Relaxed structures: Zr2Ni2Sn

Biaxial strain was applied to Zr2Ni2Sn in the (010) plane. Positive strain is tensile. Indices refer to the conventional cell of the ordered crystal (Cmmm). The atoms and the rest of the lattice relaxed, so that the only stress is the imposed one.

Zr2Ni2Sn (Cmmm), relaxed in r2SCAN (our DFT code):
{"group": "Cmmm", "cell": {"a": 4.021, "b": 13.14, "c": 3.321}, "sites": [["Ni", "4j", 0, 0.3035, 0.5], ["Sn", "2c", 0, 0.5, 0.5], ["Zr", "4i", 0, 0.1419, 0]]}

Zr2Ni2Sn (Cmmm), relaxed in rev-vdW-DF2 (VASP):
{"group": "Cmmm", "cell": {"a": 4.011, "b": 13.169, "c": 3.315}, "sites": [["Ni", "4j", 0, 0.3034, 0.5], ["Sn", "2c", 0, 0.5, 0.5], ["Zr", "4i", 0, 0.1412, 0]]}

Zr2Ni2Sn (Cmmm), relaxed in r2SCAN+SOC (our DFT code):
{"group": "Cmmm", "cell": {"a": 4.021, "b": 13.138, "c": 3.321}, "sites": [["Ni", "4j", 0, 0.3035, 0.5], ["Sn", "2c", 0, 0.5, 0.5], ["Zr", "4i", 0, 0.1419, 0]]}

Zr2Ni2Sn (Cmmm), relaxed in OFR2 (VASP):
{"group": "Cmmm", "cell": {"a": 3.996, "b": 13.072, "c": 3.305}, "sites": [["Ni", "4j", 0, 0.3034, 0.5], ["Sn", "2c", 0, 0.5, 0.5], ["Zr", "4i", 0, 0.1414, 0]]}

Zr2Ni2Sn (Cmmm), relaxed in HISS (our DFT code):
{"group": "Cmmm", "cell": {"a": 4.0, "b": 13.084, "c": 3.303}, "sites": [["Ni", "4j", 0, 0.3048, 0.5], ["Sn", "2c", 0, 0.5, 0.5], ["Zr", "4i", 0, 0.142, 0]]}

Zr2Ni2Sn (Cmmm), relaxed in LDA (CP2K):
{"group": "Cmmm", "cell": {"a": 3.928, "b": 12.978, "c": 3.263}, "sites": [["Ni", "4j", 0, 0.3028, 0.5], ["Sn", "2c", 0, 0.5, 0.5], ["Zr", "4i", 0, 0.1411, 0]]}

Zr2Ni2Sn (Cmmm), -0.75% biaxial strain in the (010) plane, relaxed in r2SCAN (our DFT code):
{"group": "Cmmm", "cell": {"a": 3.992, "b": 13.206, "c": 3.296}, "sites": [["Ni", "4j", 0, 0.3038, 0.5], ["Sn", "2c", 0, 0.5, 0.5], ["Zr", "4i", 0, 0.1415, 0]]}

Zr2Ni2Sn (Cmmm), -0.75% biaxial strain in the (010) plane, relaxed in PBEsol (our DFT code):
{"group": "Cmmm", "cell": {"a": 3.957, "b": 13.137, "c": 3.266}, "sites": [["Ni", "4j", 0, 0.3037, 0.5], ["Sn", "2c", 0, 0.5, 0.5], ["Zr", "4i", 0, 0.1408, 0]]}

Zr2Ni2Sn (Cmmm), -0.75% biaxial strain in the (010) plane, relaxed in r2SCAN+SOC (our DFT code):
{"group": "Cmmm", "cell": {"a": 3.991, "b": 13.204, "c": 3.296}, "sites": [["Ni", "4j", 0, 0.3038, 0.5], ["Sn", "2c", 0, 0.5, 0.5], ["Zr", "4i", 0, 0.1415, 0]]}

Zr2Ni2Sn (Cmmm), -0.75% biaxial strain in the (010) plane, relaxed in HSE06 (our DFT code):
{"group": "Cmmm", "cell": {"a": 3.984, "b": 13.185, "c": 3.281}, "sites": [["Ni", "4j", 0, 0.3044, 0.5], ["Sn", "2c", 0, 0.5, 0.5], ["Zr", "4i", 0, 0.1416, 0]]}

Zr2Ni2Sn (Cmmm), +0.75% biaxial strain in the (010) plane, relaxed in r2SCAN (our DFT code):
{"group": "Cmmm", "cell": {"a": 4.052, "b": 13.075, "c": 3.346}, "sites": [["Ni", "4j", 0, 0.303, 0.5], ["Sn", "2c", 0, 0.5, 0.5], ["Zr", "4i", 0, 0.1422, 0]]}

Zr2Ni2Sn (Cmmm), +0.75% biaxial strain in the (010) plane, relaxed in PBEsol (our DFT code):
{"group": "Cmmm", "cell": {"a": 4.016, "b": 13.002, "c": 3.316}, "sites": [["Ni", "4j", 0, 0.3029, 0.5], ["Sn", "2c", 0, 0.5, 0.5], ["Zr", "4i", 0, 0.1415, 0]]}

Zr2Ni2Sn (Cmmm), +0.75% biaxial strain in the (010) plane, relaxed in r2SCAN+SOC (our DFT code):
{"group": "Cmmm", "cell": {"a": 4.052, "b": 13.074, "c": 3.346}, "sites": [["Ni", "4j", 0, 0.3031, 0.5], ["Sn", "2c", 0, 0.5, 0.5], ["Zr", "4i", 0, 0.1422, 0]]}

Zr2Ni2Sn (Cmmm), +0.75% biaxial strain in the (010) plane, relaxed in HSE06 (our DFT code):
{"group": "Cmmm", "cell": {"a": 4.044, "b": 13.064, "c": 3.331}, "sites": [["Ni", "4j", 0, 0.3037, 0.5], ["Sn", "2c", 0, 0.5, 0.5], ["Zr", "4i", 0, 0.1423, 0]]}

Zr2Ni2Sn (Cmmm), +1.5% biaxial strain in the (010) plane, relaxed in r2SCAN (our DFT code):
{"group": "Cmmm", "cell": {"a": 4.083, "b": 13.012, "c": 3.371}, "sites": [["Ni", "4j", 0, 0.3026, 0.5], ["Sn", "2c", 0, 0.5, 0.5], ["Zr", "4i", 0, 0.1425, 0]]}

Zr2Ni2Sn (Cmmm), +1.5% biaxial strain in the (010) plane, relaxed in PBEsol (our DFT code):
{"group": "Cmmm", "cell": {"a": 4.046, "b": 12.936, "c": 3.34}, "sites": [["Ni", "4j", 0, 0.3025, 0.5], ["Sn", "2c", 0, 0.5, 0.5], ["Zr", "4i", 0, 0.1418, 0]]}

Zr2Ni2Sn (Cmmm), +1.5% biaxial strain in the (010) plane, relaxed in rev-vdW-DF2 (VASP):
{"group": "Cmmm", "cell": {"a": 4.071, "b": 13.034, "c": 3.365}, "sites": [["Ni", "4j", 0, 0.3026, 0.5], ["Sn", "2c", 0, 0.5, 0.5], ["Zr", "4i", 0, 0.1418, 0]]}

Zr2Ni2Sn (Cmmm), +1.5% biaxial strain in the (010) plane, relaxed in r2SCAN+SOC (our DFT code):
{"group": "Cmmm", "cell": {"a": 4.082, "b": 13.011, "c": 3.371}, "sites": [["Ni", "4j", 0, 0.3026, 0.5], ["Sn", "2c", 0, 0.5, 0.5], ["Zr", "4i", 0, 0.1425, 0]]}

Zr2Ni2Sn (Cmmm), +1.5% biaxial strain in the (010) plane, relaxed in OFR2 (VASP):
{"group": "Cmmm", "cell": {"a": 4.057, "b": 12.94, "c": 3.354}, "sites": [["Ni", "4j", 0, 0.3026, 0.5], ["Sn", "2c", 0, 0.5, 0.5], ["Zr", "4i", 0, 0.142, 0]]}

Zr2Ni2Sn (Cmmm), +1.5% biaxial strain in the (010) plane, relaxed in HSE06 (our DFT code):
{"group": "Cmmm", "cell": {"a": 4.074, "b": 13.004, "c": 3.356}, "sites": [["Ni", "4j", 0, 0.3033, 0.5], ["Sn", "2c", 0, 0.5, 0.5], ["Zr", "4i", 0, 0.1426, 0]]}

Zr2Ni2Sn (Cmmm), +1.5% biaxial strain in the (010) plane, relaxed in HISS (our DFT code):
{"group": "Cmmm", "cell": {"a": 4.06, "b": 12.97, "c": 3.352}, "sites": [["Ni", "4j", 0, 0.3041, 0.5], ["Sn", "2c", 0, 0.5, 0.5], ["Zr", "4i", 0, 0.1427, 0]]}

Zr2Ni2Sn (Cmmm), +1.5% biaxial strain in the (010) plane, relaxed in LDA (CP2K):
{"group": "Cmmm", "cell": {"a": 3.987, "b": 12.834, "c": 3.313}, "sites": [["Ni", "4j", 0, 0.3018, 0.5], ["Sn", "2c", 0, 0.5, 0.5], ["Zr", "4i", 0, 0.1417, 0]]}

Zr2Ni2Sn (Cmmm), +1.5% biaxial strain in the (010) plane, other dimensions held, relaxed in r2SCAN (our DFT code):
{"group": "Cmmm", "cell": {"a": 4.083, "b": 13.14, "c": 3.371}, "sites": [["Ni", "4j", 0, 0.3028, 0.5], ["Sn", "2c", 0, 0.5, 0.5], ["Zr", "4i", 0, 0.1431, 0]]}

Zr2Ni2Sn (Cmmm), +1.5% biaxial strain in the (010) plane, other dimensions held, relaxed in PBEsol (our DFT code):
{"group": "Cmmm", "cell": {"a": 4.046, "b": 13.069, "c": 3.34}, "sites": [["Ni", "4j", 0, 0.3027, 0.5], ["Sn", "2c", 0, 0.5, 0.5], ["Zr", "4i", 0, 0.1424, 0]]}

Zr2Ni2Sn (Cmmm), +1.5% biaxial strain in the (010) plane, other dimensions held, relaxed in r2SCAN+SOC (our DFT code):
{"group": "Cmmm", "cell": {"a": 4.082, "b": 13.138, "c": 3.371}, "sites": [["Ni", "4j", 0, 0.3028, 0.5], ["Sn", "2c", 0, 0.5, 0.5], ["Zr", "4i", 0, 0.1431, 0]]}

Zr2Ni2Sn (Cmmm), +1.5% biaxial strain in the (010) plane, other dimensions held, relaxed in HSE06 (our DFT code):
{"group": "Cmmm", "cell": {"a": 4.074, "b": 13.123, "c": 3.356}, "sites": [["Ni", "4j", 0, 0.3035, 0.5], ["Sn", "2c", 0, 0.5, 0.5], ["Zr", "4i", 0, 0.1432, 0]]}
